Relaxed structures from a DFT study of interstitial B in Ta3N5 (Cmcm)

They can include metastable forms and reference structures, such as a clean host or a free molecule. Learned potentials proposed many of the starting structures, and made any amorphous part.

A periodic cell (BN50Ta30, charge +3), relaxed in HSE06:
81
Lattice="0 -10.2616 0 0 0 10.2984 -9.6807 -5.1308 0" pbc="T T T"
Ta -7.747 -11.628 0.61
Ta -3.87 -11.633 0.612
Ta -5.809 -6.534 0.637
Ta -1.934 -6.487 0.631
Ta 0 -1.36 0.635
N -5.812 -12.256 0.766
N -7.751 -7.128 0.779
N -3.87 -7.127 0.781
N -0.002 -7.094 0.78
N -1.94 -1.967 0.775
N -9.678 -14.895 1.229
N -7.722 -9.783 1.212
N -3.905 -9.785 1.21
N -5.81 -4.676 1.224
N -1.948 -4.634 1.23
Ta -5.819 -3.128 2.543
N -7.752 -12.67 2.589
Ta -7.768 -8.3 2.563
Ta -3.877 -8.3 2.559
Ta -0.037 -8.245 2.571
N -5.817 -7.618 2.595
N -1.953 -7.556 2.602
N -9.679 -7.55 2.599
Ta -1.924 -3.117 2.571
N -3.874 -2.406 2.591
N -9.638 -14.897 3.94
N -5.798 -4.685 3.903
N -1.965 -4.638 3.94
N -7.929 -9.806 3.963
N -3.687 -9.805 3.965
N -5.81 -12.337 4.345
N -9.673 -12.222 4.411
Ta -7.717 -11.689 4.446
Ta -3.89 -11.686 4.449
N -1.947 -1.966 4.414
N -7.738 -7.171 4.465
N -3.889 -7.168 4.468
Ta -5.808 -6.463 4.484
Ta -1.908 -6.472 4.528
Ta -0.025 -1.334 4.532
Ta -7.87 -8.799 5.711
Ta -3.746 -8.794 5.714
Ta -9.633 -14.006 5.787
Ta -5.805 -3.761 5.789
Ta -1.982 -3.745 5.785
N -7.719 -13.335 5.907
N -1.878 -8.305 5.949
N -3.888 -3.075 5.915
N -5.805 -8.606 6.031
N -0.051 -3.172 5.957
N -4.474 -10.708 6.347
B -5.806 -10.092 6.315
N -5.818 -5.687 6.326
N -7.144 -10.704 6.35
N -9.667 -5.604 6.366
N -1.957 -5.606 6.361
N -5.801 -13.073 7.731
N -9.636 -12.898 7.73
N -7.756 -7.802 7.716
N -3.849 -7.796 7.711
N -1.967 -2.648 7.738
Ta -7.696 -12.282 7.789
Ta -3.897 -12.281 7.79
Ta -5.795 -7.131 7.778
Ta -1.905 -7.106 7.761
Ta -0.004 -1.976 7.766
N -7.778 -10.734 9.063
N -3.828 -10.733 9.065
N -5.805 -5.639 9.091
N -1.92 -5.593 9.097
N -0.003 -0.46 9.099
N -7.73 -13.404 9.535
N -5.804 -8.301 9.536
N -1.922 -8.266 9.54
N -3.882 -3.144 9.532
N -0.006 -3.134 9.541
Ta -7.757 -8.868 9.668
Ta -3.858 -8.866 9.667
Ta -0.002 -8.874 9.698
Ta -5.81 -3.785 9.697
Ta -1.933 -3.742 9.694

A periodic cell (BN50Ta30, net moment 1 μB), relaxed in HSE06:
81
Lattice="0 -10.2616 0 0 0 10.2984 -9.6807 -5.1308 0" pbc="T T T"
Ta -7.805 -11.634 0.577
Ta -3.848 -11.634 0.576
Ta -1.964 -6.508 0.62
Ta -0.014 -1.373 0.618
N -0.04 -7.121 0.737
Ta -5.83 -6.568 0.736
N -1.942 -1.996 0.735
N -5.83 -12.137 0.769
N -7.772 -7.119 0.796
N -3.898 -7.119 0.797
N -7.917 -9.803 1.183
N -3.759 -9.805 1.183
N -0.022 -9.78 1.213
N -1.967 -4.653 1.211
N -5.829 -4.554 1.289
Ta -5.844 -13.075 2.563
N -7.802 -12.639 2.565
Ta -7.805 -8.337 2.569
Ta -3.889 -8.34 2.571
Ta -0.056 -8.244 2.568
N -5.84 -8.073 2.561
N -1.931 -7.559 2.561
B -5.816 -5.204 2.563
Ta -1.955 -3.115 2.572
N -3.862 -2.373 2.565
N -0.063 -2.416 2.565
N -5.834 -4.558 3.84
N -0.014 -9.783 3.928
N -1.978 -4.656 3.927
N -7.909 -9.807 3.954
N -3.758 -9.806 3.956
N -7.778 -7.133 4.35
N -3.889 -7.121 4.337
N -5.831 -12.141 4.36
N -0.039 -7.122 4.391
Ta -5.824 -6.568 4.368
N -1.942 -1.999 4.398
Ta -1.968 -6.517 4.534
Ta -0.005 -1.376 4.52
Ta -7.809 -11.638 4.561
Ta -3.85 -11.639 4.561
Ta -1.955 -3.769 5.75
Ta -7.769 -8.886 5.758
Ta -3.898 -8.884 5.761
Ta -0.027 -8.89 5.758
Ta -5.832 -3.786 5.802
N -7.757 -13.419 5.893
N -5.831 -8.273 5.86
N -1.962 -8.284 5.928
N -3.893 -3.156 5.897
N -0.017 -3.159 5.93
N -5.829 -5.639 6.288
N -7.742 -10.745 6.383
N -3.908 -10.74 6.38
N -1.957 -5.617 6.364
N -0.013 -0.481 6.359
N -5.825 -13.054 7.721
Ta -7.762 -12.28 7.712
Ta -3.868 -12.283 7.715
N -7.742 -7.833 7.721
N -3.909 -7.83 7.717
N -0.007 -7.814 7.727
Ta -5.814 -7.121 7.705
Ta -1.946 -7.15 7.722
N -1.958 -2.679 7.721
Ta -0.004 -2.014 7.715
N -3.919 -10.741 9.05
N -7.73 -10.741 9.052
N -5.827 -5.63 9.135
N -1.961 -5.617 9.075
N -0.008 -0.482 9.073
N -7.759 -13.418 9.548
N -1.965 -8.286 9.518
N -3.894 -3.155 9.54
N -0.013 -3.151 9.513
N -5.829 -8.264 9.575
Ta -5.835 -3.774 9.617
Ta -7.766 -8.884 9.671
Ta -3.901 -8.888 9.675
Ta -0.03 -8.894 9.676
Ta -1.953 -3.766 9.676

A periodic cell (BN50Ta30, charge +2, net moment 1 μB), relaxed in HSE06:
81
Lattice="0 -10.2616 0 0 0 10.2984 -9.6807 -5.1308 0" pbc="T T T"
Ta -9.675 -6.429 0.493
Ta -7.725 -11.663 0.617
Ta -3.886 -11.618 0.601
Ta -5.783 -6.468 0.603
Ta -1.943 -6.523 0.606
N -3.881 -7.101 0.746
N -5.796 -12.227 0.756
N -0.005 -7.108 0.753
N -7.788 -7.079 0.862
N -1.881 -1.954 0.867
N -9.678 -14.899 1.2
N -7.59 -9.786 1.218
N -3.869 -9.769 1.205
N -2.091 -4.656 1.218
N -5.806 -4.633 1.206
Ta -7.612 -8.254 2.491
Ta -2.069 -3.122 2.494
N -7.761 -12.678 2.56
Ta -0.008 -8.265 2.562
Ta -3.842 -8.248 2.562
N -5.764 -7.576 2.577
N -1.924 -7.547 2.564
Ta -5.851 -3.113 2.563
N -3.914 -2.444 2.573
N -9.676 -8.015 2.821
B -9.678 -9.286 3.605
N -8.338 -9.799 3.936
N -3.859 -9.763 3.929
N -0.004 -9.823 3.913
N -1.343 -4.664 3.936
N -5.833 -4.632 3.929
N -5.824 -12.199 4.362
N -7.728 -7.161 4.378
N 0 -7.201 4.397
N -3.856 -7.068 4.373
N -1.947 -2.026 4.37
Ta -3.876 -11.619 4.532
Ta -5.798 -6.48 4.535
Ta -7.77 -11.699 4.57
Ta -1.905 -6.565 4.553
Ta -9.678 -6.499 4.578
Ta -9.679 -14.005 5.766
Ta -3.877 -8.876 5.758
Ta -7.745 -8.826 5.846
Ta -5.805 -3.74 5.758
N -7.749 -13.369 5.891
N -5.803 -8.276 5.899
N -1.931 -8.239 5.889
Ta -1.944 -3.697 5.853
N -3.87 -3.143 5.88
N -9.673 -8.257 5.978
N -7.603 -10.717 6.32
N -2.066 -5.585 6.317
N -3.849 -10.728 6.358
N -9.674 -5.615 6.367
N -5.812 -5.593 6.362
N -9.679 -12.942 7.704
N -5.804 -12.939 7.714
Ta -3.886 -12.25 7.717
Ta -7.717 -12.24 7.724
N -7.733 -7.842 7.707
N -3.873 -7.805 7.71
Ta -9.673 -7.149 7.718
Ta -5.772 -7.113 7.722
Ta -1.934 -7.104 7.719
N -1.934 -2.714 7.708
N -7.805 -10.723 9.069
N -3.857 -10.731 9.073
N -9.678 -5.578 9.065
N -5.811 -5.592 9.077
N -1.865 -5.587 9.067
N -7.734 -13.371 9.526
N -9.671 -8.262 9.537
N -5.822 -8.257 9.525
N -1.949 -8.244 9.508
N -3.845 -3.121 9.539
Ta -9.676 -13.927 9.665
Ta -7.739 -8.902 9.676
Ta -3.881 -8.868 9.676
Ta -1.942 -3.762 9.676
Ta -5.793 -3.723 9.663

A periodic cell (BN50Ta30, charge +1), relaxed in HSE06:
81
Lattice="0 -10.2616 0 0 0 10.2984 -9.6807 -5.1308 0" pbc="T T T"
Ta -7.707 -11.674 0.635
Ta -3.862 -11.665 0.575
Ta -5.787 -6.504 0.563
Ta -1.94 -6.508 0.634
Ta -0.083 -1.331 0.585
N -5.8 -12.29 0.747
N -1.972 -2.006 0.709
N -9.665 -12.196 0.776
N -3.892 -7.121 0.818
N -7.782 -6.997 0.769
N -3.727 -9.832 1.174
N -0.037 -9.75 1.206
N -5.794 -4.674 1.216
N -1.958 -4.653 1.212
N -7.403 -9.748 1.314
N -7.725 -12.68 2.578
B -6.557 -9.493 2.574
Ta -3.856 -8.385 2.569
N -5.825 -8.15 2.566
Ta -0.026 -8.231 2.569
Ta -7.893 -7.853 2.562
N -1.915 -7.567 2.571
Ta -5.791 -3.152 2.575
Ta -2.001 -3.144 2.572
N -3.889 -2.434 2.572
N -0.182 -2.318 2.571
N -7.39 -9.751 3.839
N -0.03 -9.752 3.941
N -5.772 -4.673 3.933
N -1.951 -4.653 3.936
N -3.75 -9.834 3.97
N -3.894 -7.127 4.326
N -5.799 -12.29 4.401
N -9.67 -12.197 4.37
N -7.778 -6.998 4.364
N -1.971 -2.01 4.435
Ta -7.712 -11.682 4.508
Ta -1.944 -6.507 4.516
Ta -3.863 -11.666 4.577
Ta -5.792 -6.503 4.587
Ta -0.078 -1.335 4.556
Ta -7.714 -8.898 5.725
Ta -3.852 -8.909 5.764
Ta -0.008 -8.872 5.762
Ta -5.803 -3.753 5.773
Ta -1.916 -3.768 5.774
N -7.746 -13.363 5.896
N -9.654 -8.274 5.895
N -5.795 -8.287 5.921
N -1.934 -8.27 5.906
N -3.875 -3.184 5.948
N -7.811 -10.715 6.329
N -3.899 -10.754 6.387
N -5.822 -5.633 6.36
N -1.937 -5.622 6.36
N -0.02 -0.455 6.385
N -5.835 -12.966 7.72
N -9.674 -12.942 7.724
Ta -3.869 -12.295 7.725
Ta -7.761 -12.239 7.718
N -7.732 -7.863 7.727
N -3.859 -7.847 7.724
Ta -5.798 -7.184 7.728
Ta -9.662 -7.141 7.721
Ta -1.933 -7.13 7.724
N -1.915 -2.693 7.723
N -3.92 -10.754 9.057
N -7.812 -10.714 9.121
N -5.806 -5.632 9.085
N -1.928 -5.62 9.083
N -0.018 -0.452 9.056
N -7.743 -13.364 9.549
N -5.795 -8.289 9.529
N -1.933 -8.269 9.542
N -3.877 -3.181 9.5
N -9.661 -8.272 9.551
Ta -7.724 -8.889 9.71
Ta -3.853 -8.909 9.673
Ta -0.008 -8.867 9.677
Ta -5.809 -3.75 9.677
Ta -1.921 -3.767 9.668

A periodic cell (BN50Ta30, charge -1), relaxed in HSE06:
81
Lattice="0 -10.2616 0 0 0 10.2984 -9.6807 -5.1308 0" pbc="T T T"
Ta -7.805 -11.602 0.579
Ta -3.851 -11.607 0.58
Ta -1.954 -6.509 0.605
Ta -0.023 -1.374 0.601
N -0.029 -7.123 0.725
N -1.95 -2 0.725
N -5.831 -12.115 0.777
N -7.786 -7.122 0.767
N -3.88 -7.125 0.766
Ta -5.83 -6.571 0.797
N -7.926 -9.787 1.194
N -3.742 -9.793 1.195
N -0.024 -9.781 1.208
N -1.966 -4.653 1.21
N -5.823 -4.547 1.281
N -5.833 -8.125 2.491
N -1.898 -7.532 2.55
Ta -5.842 -13.053 2.556
N -7.804 -12.638 2.563
Ta -7.806 -8.27 2.592
Ta -3.872 -8.269 2.599
Ta -0.043 -8.243 2.565
B -5.816 -5.204 2.55
Ta -1.961 -3.116 2.571
N -3.859 -2.38 2.567
N -0.086 -2.392 2.561
N -5.832 -4.555 3.826
N -9.678 -14.919 3.932
N -1.991 -4.661 3.932
N -7.896 -9.795 3.952
N -3.765 -9.796 3.954
Ta -5.824 -6.572 4.237
N -5.833 -12.128 4.347
N -7.798 -7.159 4.403
N -3.86 -7.153 4.394
N -0.03 -7.131 4.399
N -1.949 -2.005 4.406
Ta -0.007 -1.386 4.532
Ta -7.807 -11.621 4.562
Ta -3.851 -11.624 4.561
Ta -1.965 -6.525 4.555
Ta -1.969 -3.775 5.748
Ta -7.763 -8.879 5.761
Ta -3.907 -8.881 5.765
Ta -0.018 -8.902 5.756
Ta -5.833 -3.832 5.78
N -7.747 -13.434 5.898
N -5.83 -8.308 5.875
N -1.946 -8.295 5.944
N -3.908 -3.165 5.903
N -0.035 -3.166 5.942
N -5.828 -5.654 6.282
N -7.755 -10.753 6.382
N -3.904 -10.75 6.38
N -1.95 -5.619 6.372
N -0.025 -0.485 6.366
N -5.83 -13.054 7.719
N -9.677 -12.94 7.725
Ta -7.754 -12.283 7.714
Ta -3.882 -12.289 7.718
N -7.75 -7.829 7.724
N -3.908 -7.824 7.721
Ta -1.942 -7.161 7.727
Ta -5.816 -7.116 7.694
N -1.974 -2.68 7.724
Ta -0.014 -2.027 7.715
N -7.731 -10.736 9.053
N -3.921 -10.739 9.055
N -5.832 -5.64 9.139
N -1.959 -5.615 9.069
N -0.01 -0.481 9.066
N -7.751 -13.422 9.546
N -1.952 -8.291 9.511
N -3.906 -3.161 9.538
N -0.028 -3.15 9.508
N -5.83 -8.28 9.582
Ta -5.836 -3.8 9.622
Ta -7.762 -8.875 9.685
Ta -3.907 -8.879 9.695
Ta -0.019 -8.894 9.676
Ta -1.967 -3.764 9.679

A periodic cell (BN50Ta30, charge +2, net moment 1 μB), relaxed in HSE06:
81
Lattice="0 -10.2616 0 0 0 10.2984 -9.6807 -5.1308 0" pbc="T T T"
Ta -5.783 -6.493 0.543
Ta -7.715 -11.693 0.634
Ta -3.865 -11.664 0.579
Ta -1.944 -6.502 0.629
Ta -0.082 -1.323 0.566
N -5.801 -12.301 0.746
N -1.968 -1.999 0.716
N -9.669 -12.202 0.772
N -3.894 -7.112 0.818
N -7.774 -7.005 0.807
N -3.756 -9.827 1.186
N -0.048 -9.751 1.205
N -5.803 -4.677 1.217
N -1.959 -4.649 1.21
N -7.399 -9.761 1.322
N -7.73 -12.676 2.576
B -6.549 -9.518 2.574
Ta -3.844 -8.364 2.57
N -5.842 -8.16 2.568
Ta -0.03 -8.234 2.572
Ta -7.961 -7.905 2.565
N -1.919 -7.562 2.572
Ta -5.805 -3.162 2.575
Ta -2.024 -3.148 2.572
N -3.9 -2.435 2.572
N -0.182 -2.341 2.57
N -7.386 -9.764 3.831
N -0.038 -9.754 3.943
N -5.791 -4.678 3.932
N -1.95 -4.65 3.936
N -3.762 -9.828 3.96
N -3.895 -7.116 4.327
N -7.77 -7.008 4.33
N -5.799 -12.301 4.401
N -9.673 -12.202 4.372
N -1.967 -2.001 4.427
Ta -7.72 -11.698 4.513
Ta -1.947 -6.502 4.521
Ta -3.868 -11.664 4.571
Ta -5.786 -6.493 4.606
Ta -0.079 -1.329 4.577
Ta -7.713 -8.888 5.743
Ta -3.849 -8.907 5.764
Ta -0.007 -8.861 5.764
Ta -1.918 -3.766 5.774
Ta -5.797 -3.748 5.773
N -7.739 -13.358 5.899
N -9.647 -8.271 5.89
N -5.794 -8.281 5.917
N -1.932 -8.27 5.906
N -3.869 -3.179 5.946
N -7.801 -10.71 6.322
N -3.906 -10.75 6.38
N -5.804 -5.632 6.368
N -1.935 -5.617 6.362
N -0.004 -0.453 6.384
N -5.829 -12.968 7.722
N -9.669 -12.939 7.724
Ta -3.86 -12.289 7.724
Ta -7.752 -12.235 7.722
N -7.725 -7.881 7.726
N -3.859 -7.848 7.724
Ta -5.787 -7.182 7.726
Ta -9.654 -7.143 7.72
Ta -1.93 -7.129 7.723
N -1.905 -2.686 7.723
N -7.797 -10.709 9.124
N -3.911 -10.75 9.063
N -5.797 -5.632 9.077
N -1.927 -5.617 9.081
N -0.002 -0.453 9.055
N -7.741 -13.359 9.545
N -5.794 -8.281 9.534
N -1.933 -8.268 9.541
N -3.872 -3.178 9.501
N -9.652 -8.27 9.555
Ta -7.721 -8.882 9.692
Ta -3.852 -8.907 9.675
Ta -0.009 -8.86 9.678
Ta -1.922 -3.765 9.666
Ta -5.802 -3.748 9.674

A periodic cell (BN50Ta30, charge +3), relaxed in DD-RSH-CAM:
81
Lattice="0 -10.2616 0 0 0 10.2984 -9.6807 -5.1308 0" pbc="T T T"
Ta -7.747 -11.628 0.612
Ta -3.869 -11.633 0.614
Ta -5.809 -6.534 0.638
Ta -1.934 -6.488 0.632
Ta 0 -1.36 0.636
N -5.812 -12.257 0.768
N -7.751 -7.129 0.78
N -3.87 -7.127 0.783
N -0.002 -7.095 0.781
N -1.94 -1.968 0.776
N -9.678 -14.897 1.228
N -7.723 -9.784 1.212
N -3.905 -9.786 1.209
N -5.809 -4.675 1.223
N -1.948 -4.635 1.23
Ta -5.82 -3.13 2.544
N -7.753 -12.672 2.589
Ta -7.768 -8.303 2.563
Ta -3.877 -8.303 2.559
Ta -0.037 -8.248 2.57
N -9.679 -7.551 2.598
N -5.817 -7.62 2.595
N -1.953 -7.558 2.601
Ta -1.924 -3.12 2.57
N -3.874 -2.407 2.591
N -9.638 -14.898 3.94
N -5.797 -4.686 3.904
N -1.964 -4.639 3.94
N -7.93 -9.807 3.964
N -3.686 -9.806 3.965
N -5.81 -12.338 4.344
N -9.673 -12.223 4.409
Ta -7.717 -11.69 4.444
Ta -3.89 -11.687 4.447
N -1.947 -1.968 4.412
N -7.737 -7.173 4.465
N -3.889 -7.17 4.468
Ta -5.808 -6.463 4.483
Ta -1.908 -6.473 4.526
Ta -0.025 -1.334 4.531
Ta -7.869 -8.8 5.712
Ta -3.746 -8.795 5.716
Ta -9.634 -14.006 5.787
Ta -5.804 -3.761 5.79
Ta -1.981 -3.745 5.786
N -7.719 -13.334 5.908
N -3.887 -3.074 5.916
N -5.805 -8.605 6.033
N -1.878 -8.305 5.951
N -0.051 -3.172 5.958
N -7.143 -10.703 6.349
N -4.476 -10.708 6.346
B -5.806 -10.091 6.314
N -5.818 -5.687 6.325
N -9.668 -5.603 6.365
N -1.957 -5.606 6.36
N -5.801 -13.071 7.731
N -9.635 -12.895 7.73
N -7.756 -7.8 7.716
N -3.849 -7.794 7.711
N -1.967 -2.646 7.738
Ta -7.696 -12.279 7.79
Ta -3.897 -12.278 7.791
Ta -5.794 -7.128 7.779
Ta -1.905 -7.104 7.761
Ta -0.003 -1.973 7.766
N -7.778 -10.733 9.064
N -3.828 -10.731 9.066
N -5.805 -5.637 9.091
N -1.92 -5.592 9.098
N -0.003 -0.459 9.1
N -7.729 -13.402 9.534
N -5.804 -8.3 9.535
N -1.922 -8.265 9.538
N -3.883 -3.142 9.531
N -0.006 -3.133 9.54
Ta -7.758 -8.868 9.667
Ta -3.858 -8.865 9.666
Ta -0.002 -8.874 9.697
Ta -5.81 -3.784 9.696
Ta -1.933 -3.741 9.692

A periodic cell (BN50Ta30, net moment 1 μB), relaxed in DD-RSH-CAM:
81
Lattice="0 -10.2616 0 0 0 10.2984 -9.6807 -5.1308 0" pbc="T T T"
Ta -7.805 -11.635 0.578
Ta -3.847 -11.635 0.578
Ta -1.963 -6.509 0.62
Ta -0.013 -1.373 0.619
N -0.04 -7.121 0.739
Ta -5.829 -6.569 0.73
N -1.942 -1.997 0.736
N -5.83 -12.137 0.771
N -7.772 -7.12 0.796
N -3.898 -7.12 0.799
N -7.916 -9.804 1.182
N -3.76 -9.805 1.182
N -0.022 -9.781 1.213
N -1.967 -4.654 1.211
N -5.829 -4.556 1.289
Ta -5.845 -13.076 2.562
N -7.802 -12.641 2.565
Ta -7.805 -8.34 2.568
Ta -3.89 -8.343 2.57
Ta -0.057 -8.246 2.568
N -5.84 -8.07 2.562
N -1.932 -7.562 2.562
B -5.816 -5.202 2.563
Ta -1.956 -3.118 2.571
N -3.862 -2.376 2.565
N -0.063 -2.418 2.565
N -5.834 -4.56 3.841
N -0.013 -9.783 3.928
N -1.978 -4.657 3.927
N -7.908 -9.807 3.955
N -3.759 -9.806 3.956
N -7.777 -7.134 4.349
N -3.89 -7.121 4.336
N -5.831 -12.142 4.358
N -0.039 -7.123 4.39
Ta -5.824 -6.569 4.376
N -1.942 -2 4.396
Ta -1.967 -6.517 4.532
Ta -0.005 -1.375 4.519
Ta -7.809 -11.638 4.559
Ta -3.849 -11.639 4.559
Ta -7.769 -8.887 5.76
Ta -3.898 -8.884 5.763
Ta -0.027 -8.889 5.76
Ta -5.832 -3.785 5.803
Ta -1.954 -3.768 5.751
N -7.756 -13.418 5.893
N -5.831 -8.275 5.864
N -1.962 -8.283 5.928
N -3.893 -3.155 5.898
N -0.016 -3.158 5.931
N -5.829 -5.636 6.291
N -7.742 -10.745 6.383
N -3.909 -10.74 6.38
N -1.957 -5.617 6.363
N -0.013 -0.48 6.358
N -5.825 -13.055 7.721
Ta -7.762 -12.278 7.713
Ta -3.868 -12.281 7.715
N -7.742 -7.831 7.721
N -3.909 -7.828 7.717
N -0.007 -7.812 7.726
Ta -5.814 -7.118 7.706
Ta -1.945 -7.148 7.722
N -1.958 -2.677 7.72
Ta -0.004 -2.011 7.715
N -7.73 -10.741 9.052
N -3.919 -10.74 9.05
N -5.827 -5.628 9.133
N -1.961 -5.616 9.075
N -0.008 -0.48 9.073
N -7.759 -13.417 9.547
N -1.965 -8.286 9.516
N -3.894 -3.154 9.539
N -0.013 -3.15 9.511
N -5.829 -8.266 9.572
Ta -5.836 -3.773 9.616
Ta -7.766 -8.884 9.669
Ta -3.901 -8.888 9.673
Ta -0.03 -8.893 9.675
Ta -1.954 -3.766 9.675

A periodic cell (BN50Ta30, charge +2, net moment 1 μB), relaxed in DD-RSH-CAM:
81
Lattice="0 -10.2616 0 0 0 10.2984 -9.6807 -5.1308 0" pbc="T T T"
Ta -9.675 -6.43 0.492
Ta -7.725 -11.663 0.618
Ta -3.886 -11.619 0.603
Ta -5.783 -6.469 0.605
Ta -1.943 -6.523 0.607
N -3.881 -7.102 0.748
N -5.796 -12.228 0.758
N -0.005 -7.11 0.754
N -7.789 -7.08 0.864
N -1.881 -1.956 0.869
N -9.678 -14.9 1.199
N -7.59 -9.787 1.217
N -3.869 -9.77 1.205
N -2.091 -4.657 1.216
N -5.807 -4.634 1.206
Ta -7.611 -8.257 2.491
Ta -2.07 -3.125 2.494
N -7.761 -12.68 2.559
Ta -3.842 -8.25 2.563
Ta -0.008 -8.268 2.561
N -5.764 -7.579 2.578
N -1.924 -7.549 2.563
Ta -5.851 -3.116 2.564
N -3.914 -2.447 2.573
N -9.676 -8.018 2.823
B -9.678 -9.286 3.606
N -8.339 -9.8 3.937
N -3.859 -9.764 3.93
N -0.004 -9.824 3.913
N -1.342 -4.665 3.936
N -5.832 -4.633 3.93
N -5.825 -12.2 4.36
N -7.727 -7.162 4.377
N 0 -7.202 4.395
N -3.855 -7.068 4.372
N -1.948 -2.027 4.369
Ta -3.877 -11.619 4.531
Ta -5.797 -6.481 4.535
Ta -7.771 -11.698 4.569
Ta -1.903 -6.564 4.551
Ta -9.678 -6.499 4.578
Ta -9.679 -14.004 5.766
Ta -3.877 -8.875 5.759
Ta -7.745 -8.825 5.847
Ta -5.806 -3.74 5.759
N -7.749 -13.367 5.892
N -5.802 -8.275 5.901
N -1.931 -8.236 5.889
Ta -1.945 -3.696 5.854
N -3.871 -3.142 5.882
N -9.673 -8.257 5.979
N -7.601 -10.715 6.319
N -2.067 -5.585 6.316
N -3.85 -10.726 6.358
N -9.675 -5.613 6.366
N -5.811 -5.592 6.362
N -9.679 -12.94 7.704
N -5.804 -12.937 7.715
Ta -7.716 -12.237 7.723
Ta -3.886 -12.247 7.717
N -7.733 -7.84 7.707
N -3.873 -7.803 7.711
Ta -9.673 -7.147 7.716
Ta -5.772 -7.11 7.723
Ta -1.934 -7.101 7.719
N -1.935 -2.712 7.708
N -7.805 -10.722 9.069
N -3.858 -10.73 9.074
N -9.678 -5.577 9.064
N -5.81 -5.592 9.079
N -1.865 -5.586 9.067
N -7.733 -13.371 9.524
N -9.671 -8.26 9.534
N -5.823 -8.256 9.524
N -1.949 -8.244 9.506
N -3.845 -3.12 9.538
Ta -9.676 -13.927 9.663
Ta -7.739 -8.902 9.674
Ta -3.882 -8.867 9.675
Ta -1.942 -3.762 9.675
Ta -5.793 -3.724 9.663

A periodic cell (BN50Ta30, charge +1), relaxed in DD-RSH-CAM:
81
Lattice="0 -10.2616 0 0 0 10.2984 -9.6807 -5.1308 0" pbc="T T T"
Ta -7.705 -11.676 0.637
Ta -3.861 -11.665 0.575
Ta -5.787 -6.503 0.563
Ta -1.94 -6.509 0.635
Ta -0.083 -1.331 0.586
N -5.8 -12.291 0.749
N -1.972 -2.007 0.71
N -9.665 -12.197 0.777
N -3.893 -7.123 0.821
N -7.782 -6.998 0.771
N -3.728 -9.833 1.173
N -0.037 -9.751 1.205
N -5.794 -4.674 1.216
N -1.959 -4.654 1.211
N -7.402 -9.749 1.315
N -7.725 -12.682 2.578
B -6.555 -9.498 2.574
Ta -3.856 -8.389 2.569
N -5.828 -8.156 2.566
Ta -0.027 -8.234 2.569
Ta -7.898 -7.85 2.562
N -1.915 -7.57 2.571
Ta -5.791 -3.155 2.576
Ta -2.003 -3.148 2.572
N -3.889 -2.436 2.571
N -0.183 -2.323 2.571
N -7.389 -9.751 3.838
N -0.03 -9.753 3.941
N -5.771 -4.672 3.934
N -1.952 -4.655 3.937
N -3.751 -9.835 3.971
N -3.895 -7.129 4.322
N -5.799 -12.29 4.4
N -9.67 -12.198 4.369
N -7.779 -6.998 4.361
N -1.971 -2.011 4.433
Ta -7.712 -11.684 4.506
Ta -1.944 -6.508 4.515
Ta -3.863 -11.666 4.577
Ta -5.791 -6.502 4.587
Ta -0.078 -1.335 4.556
Ta -7.713 -8.898 5.727
Ta -3.852 -8.909 5.765
Ta -0.008 -8.872 5.763
Ta -5.803 -3.752 5.774
Ta -1.916 -3.767 5.775
N -7.746 -13.361 5.897
N -9.653 -8.274 5.896
N -5.795 -8.285 5.923
N -1.934 -8.269 5.908
N -3.875 -3.183 5.95
N -7.811 -10.715 6.327
N -3.899 -10.753 6.386
N -5.822 -5.631 6.36
N -1.937 -5.62 6.359
N -0.02 -0.454 6.384
N -5.835 -12.963 7.72
N -9.673 -12.939 7.724
Ta -3.868 -12.292 7.725
Ta -7.76 -12.236 7.718
N -7.731 -7.862 7.727
N -3.859 -7.844 7.724
Ta -5.798 -7.182 7.728
Ta -9.661 -7.139 7.721
Ta -1.932 -7.127 7.724
N -1.914 -2.691 7.723
N -3.92 -10.753 9.058
N -7.812 -10.713 9.123
N -5.806 -5.631 9.085
N -1.927 -5.619 9.084
N -0.018 -0.451 9.057
N -7.743 -13.362 9.547
N -9.66 -8.272 9.55
N -5.795 -8.287 9.528
N -1.933 -8.267 9.541
N -3.877 -3.18 9.499
Ta -7.724 -8.889 9.708
Ta -3.854 -8.909 9.672
Ta -0.009 -8.867 9.676
Ta -1.921 -3.767 9.667
Ta -5.809 -3.749 9.676
